Relaxed structures: Sn2Ge2Si3

Biaxial strain was applied to Sn2Ge2Si3 in the (0001) plane. Positive strain is tensile. Indices refer to the conventional cell of the ordered crystal (R3m). The atoms and the rest of the lattice relaxed, so that the only stress is the imposed one.

Sn2Ge2Si3 (R3m), relaxed in PBEsol (VASP):
{"group": "R3m", "cell": {"a": 4.112, "c": 70.633}, "sites": [["Ge", "3a", 0, 0, 0.2892], ["Ge", "3a", 0, 0, 0.7162], ["Ge", "3a", 0, 0, 0.7511], ["Ge", "3a", 0, 0, 0.855], ["Si", "3a", 0, 0, 0.0062], ["Si", "3a", 0, 0, 0.0393], ["Si", "3a", 0, 0, 0.1374], ["Si", "3a", 0, 0, 0.4279], ["Si", "3a", 0, 0, 0.4612], ["Si", "3a", 0, 0, 0.8887], ["Sn", "3a", 0, 0, 0.1742], ["Sn", "3a", 0, 0, 0.3264], ["Sn", "3a", 0, 0, 0.5686], ["Sn", "3a", 0, 0, 0.6084]]}

Sn2Ge2Si3 (R3m), relaxed in BEEF-vdW (VASP):
{"group": "R3m", "cell": {"a": 4.179, "c": 71.803}, "sites": [["Ge", "3a", 0, 0, 0.1451], ["Ge", "3a", 0, 0, 0.2488], ["Ge", "3a", 0, 0, 0.2839], ["Ge", "3a", 0, 0, 0.7106], ["Si", "3a", 0, 0, 0.1115], ["Si", "3a", 0, 0, 0.5389], ["Si", "3a", 0, 0, 0.5719], ["Si", "3a", 0, 0, 0.8628], ["Si", "3a", 0, 0, 0.9607], ["Si", "3a", 0, 0, 0.9935], ["Sn", "3a", 0, 0, 0.3915], ["Sn", "3a", 0, 0, 0.4317], ["Sn", "3a", 0, 0, 0.6732], ["Sn", "3a", 0, 0, 0.826]]}

Sn2Ge2Si3 (R3m), relaxed in SCAN (VASP):
{"group": "R3m", "cell": {"a": 4.121, "c": 70.777}, "sites": [["Ge", "3a", 0, 0, 0.289], ["Ge", "3a", 0, 0, 0.7161], ["Ge", "3a", 0, 0, 0.7511], ["Ge", "3a", 0, 0, 0.8551], ["Si", "3a", 0, 0, 0.006], ["Si", "3a", 0, 0, 0.039], ["Si", "3a", 0, 0, 0.1377], ["Si", "3a", 0, 0, 0.4282], ["Si", "3a", 0, 0, 0.4614], ["Si", "3a", 0, 0, 0.8887], ["Sn", "3a", 0, 0, 0.1745], ["Sn", "3a", 0, 0, 0.3262], ["Sn", "3a", 0, 0, 0.5686], ["Sn", "3a", 0, 0, 0.6084]]}

Sn2Ge2Si3 (R3m), -1.6% biaxial strain in the (0001) plane, relaxed in r2SCAN (VASP):
{"group": "R3m", "cell": {"a": 4.057, "c": 71.267}, "sites": [["Ge", "3a", 0, 0, 0.2894], ["Ge", "3a", 0, 0, 0.7163], ["Ge", "3a", 0, 0, 0.7509], ["Ge", "3a", 0, 0, 0.8552], ["Si", "3a", 0, 0, 0.0063], ["Si", "3a", 0, 0, 0.0392], ["Si", "3a", 0, 0, 0.1376], ["Si", "3a", 0, 0, 0.428], ["Si", "3a", 0, 0, 0.4611], ["Si", "3a", 0, 0, 0.8886], ["Sn", "3a", 0, 0, 0.1741], ["Sn", "3a", 0, 0, 0.3262], ["Sn", "3a", 0, 0, 0.5687], ["Sn", "3a", 0, 0, 0.6083]]}

Sn2Ge2Si3 (R3m), -1.6% biaxial strain in the (0001) plane, relaxed in PBEsol (VASP):
{"group": "R3m", "cell": {"a": 4.046, "c": 71.166}, "sites": [["Ge", "3a", 0, 0, 0.1448], ["Ge", "3a", 0, 0, 0.249], ["Ge", "3a", 0, 0, 0.2836], ["Ge", "3a", 0, 0, 0.7106], ["Si", "3a", 0, 0, 0.1115], ["Si", "3a", 0, 0, 0.5389], ["Si", "3a", 0, 0, 0.572], ["Si", "3a", 0, 0, 0.8625], ["Si", "3a", 0, 0, 0.9607], ["Si", "3a", 0, 0, 0.9936], ["Sn", "3a", 0, 0, 0.3918], ["Sn", "3a", 0, 0, 0.4312], ["Sn", "3a", 0, 0, 0.6737], ["Sn", "3a", 0, 0, 0.8261]]}

Sn2Ge2Si3 (R3m), -1.6% biaxial strain in the (0001) plane, relaxed in BEEF-vdW (VASP):
{"group": "R3m", "cell": {"a": 4.112, "c": 72.317}, "sites": [["Ge", "3a", 0, 0, 0.2896], ["Ge", "3a", 0, 0, 0.7163], ["Ge", "3a", 0, 0, 0.7511], ["Ge", "3a", 0, 0, 0.8551], ["Si", "3a", 0, 0, 0.0067], ["Si", "3a", 0, 0, 0.0392], ["Si", "3a", 0, 0, 0.1373], ["Si", "3a", 0, 0, 0.4282], ["Si", "3a", 0, 0, 0.4609], ["Si", "3a", 0, 0, 0.8884], ["Sn", "3a", 0, 0, 0.1738], ["Sn", "3a", 0, 0, 0.3267], ["Sn", "3a", 0, 0, 0.5685], ["Sn", "3a", 0, 0, 0.6083]]}

Sn2Ge2Si3 (R3m), -0.8% biaxial strain in the (0001) plane, relaxed in r2SCAN (VASP):
{"group": "R3m", "cell": {"a": 4.09, "c": 71.023}, "sites": [["Ge", "3a", 0, 0, 0.2892], ["Ge", "3a", 0, 0, 0.7162], ["Ge", "3a", 0, 0, 0.751], ["Ge", "3a", 0, 0, 0.8552], ["Si", "3a", 0, 0, 0.0062], ["Si", "3a", 0, 0, 0.0392], ["Si", "3a", 0, 0, 0.1376], ["Si", "3a", 0, 0, 0.428], ["Si", "3a", 0, 0, 0.4611], ["Si", "3a", 0, 0, 0.8887], ["Sn", "3a", 0, 0, 0.1743], ["Sn", "3a", 0, 0, 0.3263], ["Sn", "3a", 0, 0, 0.5686], ["Sn", "3a", 0, 0, 0.6084]]}

Sn2Ge2Si3 (R3m), -0.8% biaxial strain in the (0001) plane, relaxed in PBEsol (VASP):
{"group": "R3m", "cell": {"a": 4.079, "c": 70.894}, "sites": [["Ge", "3a", 0, 0, 0.1449], ["Ge", "3a", 0, 0, 0.2489], ["Ge", "3a", 0, 0, 0.2837], ["Ge", "3a", 0, 0, 0.7107], ["Si", "3a", 0, 0, 0.1114], ["Si", "3a", 0, 0, 0.5389], ["Si", "3a", 0, 0, 0.572], ["Si", "3a", 0, 0, 0.8625], ["Si", "3a", 0, 0, 0.9607], ["Si", "3a", 0, 0, 0.9937], ["Sn", "3a", 0, 0, 0.3917], ["Sn", "3a", 0, 0, 0.4313], ["Sn", "3a", 0, 0, 0.6737], ["Sn", "3a", 0, 0, 0.8259]]}

Sn2Ge2Si3 (R3m), -0.8% biaxial strain in the (0001) plane, relaxed in BEEF-vdW (VASP):
{"group": "R3m", "cell": {"a": 4.145, "c": 72.027}, "sites": [["Ge", "3a", 0, 0, 0.2895], ["Ge", "3a", 0, 0, 0.7162], ["Ge", "3a", 0, 0, 0.7511], ["Ge", "3a", 0, 0, 0.855], ["Si", "3a", 0, 0, 0.0066], ["Si", "3a", 0, 0, 0.0393], ["Si", "3a", 0, 0, 0.1373], ["Si", "3a", 0, 0, 0.4281], ["Si", "3a", 0, 0, 0.461], ["Si", "3a", 0, 0, 0.8884], ["Sn", "3a", 0, 0, 0.1739], ["Sn", "3a", 0, 0, 0.3267], ["Sn", "3a", 0, 0, 0.5684], ["Sn", "3a", 0, 0, 0.6084]]}

Sn2Ge2Si3 (R3m), +0.8% biaxial strain in the (0001) plane, relaxed in r2SCAN (VASP):
{"group": "R3m", "cell": {"a": 4.156, "c": 70.575}, "sites": [["Ge", "3a", 0, 0, 0.289], ["Ge", "3a", 0, 0, 0.7161], ["Ge", "3a", 0, 0, 0.7511], ["Ge", "3a", 0, 0, 0.855], ["Si", "3a", 0, 0, 0.0059], ["Si", "3a", 0, 0, 0.0392], ["Si", "3a", 0, 0, 0.1377], ["Si", "3a", 0, 0, 0.4279], ["Si", "3a", 0, 0, 0.4613], ["Si", "3a", 0, 0, 0.8888], ["Sn", "3a", 0, 0, 0.1746], ["Sn", "3a", 0, 0, 0.3264], ["Sn", "3a", 0, 0, 0.5684], ["Sn", "3a", 0, 0, 0.6086]]}

Sn2Ge2Si3 (R3m), +0.8% biaxial strain in the (0001) plane, relaxed in PBEsol (VASP):
{"group": "R3m", "cell": {"a": 4.145, "c": 70.376}, "sites": [["Ge", "3a", 0, 0, 0.2891], ["Ge", "3a", 0, 0, 0.716], ["Ge", "3a", 0, 0, 0.7511], ["Ge", "3a", 0, 0, 0.855], ["Si", "3a", 0, 0, 0.006], ["Si", "3a", 0, 0, 0.0394], ["Si", "3a", 0, 0, 0.1374], ["Si", "3a", 0, 0, 0.4279], ["Si", "3a", 0, 0, 0.4614], ["Si", "3a", 0, 0, 0.8888], ["Sn", "3a", 0, 0, 0.1743], ["Sn", "3a", 0, 0, 0.3265], ["Sn", "3a", 0, 0, 0.5685], ["Sn", "3a", 0, 0, 0.6085]]}

Sn2Ge2Si3 (R3m), +0.8% biaxial strain in the (0001) plane, relaxed in BEEF-vdW (VASP):
{"group": "R3m", "cell": {"a": 4.212, "c": 71.59}, "sites": [["Ge", "3a", 0, 0, 0.2893], ["Ge", "3a", 0, 0, 0.7161], ["Ge", "3a", 0, 0, 0.7512], ["Ge", "3a", 0, 0, 0.8549], ["Si", "3a", 0, 0, 0.0063], ["Si", "3a", 0, 0, 0.0393], ["Si", "3a", 0, 0, 0.1372], ["Si", "3a", 0, 0, 0.4281], ["Si", "3a", 0, 0, 0.4612], ["Si", "3a", 0, 0, 0.8886], ["Sn", "3a", 0, 0, 0.1741], ["Sn", "3a", 0, 0, 0.3268], ["Sn", "3a", 0, 0, 0.5683], ["Sn", "3a", 0, 0, 0.6086]]}

Sn2Ge2Si3 (R3m), +1.6% biaxial strain in the (0001) plane, relaxed in r2SCAN (VASP):
{"group": "R3m", "cell": {"a": 4.189, "c": 70.363}, "sites": [["Ge", "3a", 0, 0, 0.145], ["Ge", "3a", 0, 0, 0.2489], ["Ge", "3a", 0, 0, 0.284], ["Ge", "3a", 0, 0, 0.7111], ["Si", "3a", 0, 0, 0.1111], ["Si", "3a", 0, 0, 0.5387], ["Si", "3a", 0, 0, 0.5721], ["Si", "3a", 0, 0, 0.8623], ["Si", "3a", 0, 0, 0.9608], ["Si", "3a", 0, 0, 0.9942], ["Sn", "3a", 0, 0, 0.3913], ["Sn", "3a", 0, 0, 0.4316], ["Sn", "3a", 0, 0, 0.6736], ["Sn", "3a", 0, 0, 0.8253]]}

Sn2Ge2Si3 (R3m), +1.6% biaxial strain in the (0001) plane, relaxed in PBEsol (VASP):
{"group": "R3m", "cell": {"a": 4.178, "c": 70.141}, "sites": [["Ge", "3a", 0, 0, 0.289], ["Ge", "3a", 0, 0, 0.7159], ["Ge", "3a", 0, 0, 0.7512], ["Ge", "3a", 0, 0, 0.8549], ["Si", "3a", 0, 0, 0.0059], ["Si", "3a", 0, 0, 0.0394], ["Si", "3a", 0, 0, 0.1374], ["Si", "3a", 0, 0, 0.4279], ["Si", "3a", 0, 0, 0.4615], ["Si", "3a", 0, 0, 0.8889], ["Sn", "3a", 0, 0, 0.1745], ["Sn", "3a", 0, 0, 0.3265], ["Sn", "3a", 0, 0, 0.5684], ["Sn", "3a", 0, 0, 0.6086]]}

Sn2Ge2Si3 (R3m), +1.6% biaxial strain in the (0001) plane, relaxed in BEEF-vdW (VASP):
{"group": "R3m", "cell": {"a": 4.245, "c": 71.381}, "sites": [["Ge", "3a", 0, 0, 0.2891], ["Ge", "3a", 0, 0, 0.716], ["Ge", "3a", 0, 0, 0.7513], ["Ge", "3a", 0, 0, 0.8548], ["Si", "3a", 0, 0, 0.0062], ["Si", "3a", 0, 0, 0.0393], ["Si", "3a", 0, 0, 0.1373], ["Si", "3a", 0, 0, 0.4281], ["Si", "3a", 0, 0, 0.4613], ["Si", "3a", 0, 0, 0.8887], ["Sn", "3a", 0, 0, 0.1742], ["Sn", "3a", 0, 0, 0.3269], ["Sn", "3a", 0, 0, 0.5682], ["Sn", "3a", 0, 0, 0.6086]]}

Sn2Ge2Si3 (R3m), +1.6% biaxial strain in the (0001) plane, relaxed in SCAN (VASP):
{"group": "R3m", "cell": {"a": 4.187, "c": 70.333}, "sites": [["Ge", "3a", 0, 0, 0.2888], ["Ge", "3a", 0, 0, 0.716], ["Ge", "3a", 0, 0, 0.7512], ["Ge", "3a", 0, 0, 0.855], ["Si", "3a", 0, 0, 0.0058], ["Si", "3a", 0, 0, 0.039], ["Si", "3a", 0, 0, 0.1377], ["Si", "3a", 0, 0, 0.4281], ["Si", "3a", 0, 0, 0.4615], ["Si", "3a", 0, 0, 0.8889], ["Sn", "3a", 0, 0, 0.1748], ["Sn", "3a", 0, 0, 0.3264], ["Sn", "3a", 0, 0, 0.5684], ["Sn", "3a", 0, 0, 0.6085]]}

Sn2Ge2Si3 (R3m), +1.6% biaxial strain in the (0001) plane, other dimensions held, relaxed in r2SCAN (VASP):
{"group": "R3m", "cell": {"a": 4.189, "c": 70.803}, "sites": [["Ge", "3a", 0, 0, 0.145], ["Ge", "3a", 0, 0, 0.2489], ["Ge", "3a", 0, 0, 0.284], ["Ge", "3a", 0, 0, 0.7111], ["Si", "3a", 0, 0, 0.1111], ["Si", "3a", 0, 0, 0.5387], ["Si", "3a", 0, 0, 0.5721], ["Si", "3a", 0, 0, 0.8623], ["Si", "3a", 0, 0, 0.9609], ["Si", "3a", 0, 0, 0.9941], ["Sn", "3a", 0, 0, 0.3914], ["Sn", "3a", 0, 0, 0.4316], ["Sn", "3a", 0, 0, 0.6736], ["Sn", "3a", 0, 0, 0.8253]]}

Sn2Ge2Si3 (R3m), +1.6% biaxial strain in the (0001) plane, other dimensions held, relaxed in PBEsol (VASP):
{"group": "R3m", "cell": {"a": 4.178, "c": 70.633}, "sites": [["Ge", "3a", 0, 0, 0.289], ["Ge", "3a", 0, 0, 0.716], ["Ge", "3a", 0, 0, 0.7512], ["Ge", "3a", 0, 0, 0.855], ["Si", "3a", 0, 0, 0.006], ["Si", "3a", 0, 0, 0.0393], ["Si", "3a", 0, 0, 0.1375], ["Si", "3a", 0, 0, 0.4279], ["Si", "3a", 0, 0, 0.4614], ["Si", "3a", 0, 0, 0.8889], ["Sn", "3a", 0, 0, 0.1744], ["Sn", "3a", 0, 0, 0.3265], ["Sn", "3a", 0, 0, 0.5685], ["Sn", "3a", 0, 0, 0.6086]]}

Sn2Ge2Si3 (R3m), +1.6% biaxial strain in the (0001) plane, other dimensions held, relaxed in BEEF-vdW (VASP):
{"group": "R3m", "cell": {"a": 4.245, "c": 71.805}, "sites": [["Ge", "3a", 0, 0, 0.2892], ["Ge", "3a", 0, 0, 0.716], ["Ge", "3a", 0, 0, 0.7513], ["Ge", "3a", 0, 0, 0.8549], ["Si", "3a", 0, 0, 0.0062], ["Si", "3a", 0, 0, 0.0392], ["Si", "3a", 0, 0, 0.1373], ["Si", "3a", 0, 0, 0.4281], ["Si", "3a", 0, 0, 0.4612], ["Si", "3a", 0, 0, 0.8886], ["Sn", "3a", 0, 0, 0.1742], ["Sn", "3a", 0, 0, 0.3269], ["Sn", "3a", 0, 0, 0.5682], ["Sn", "3a", 0, 0, 0.6086]]}
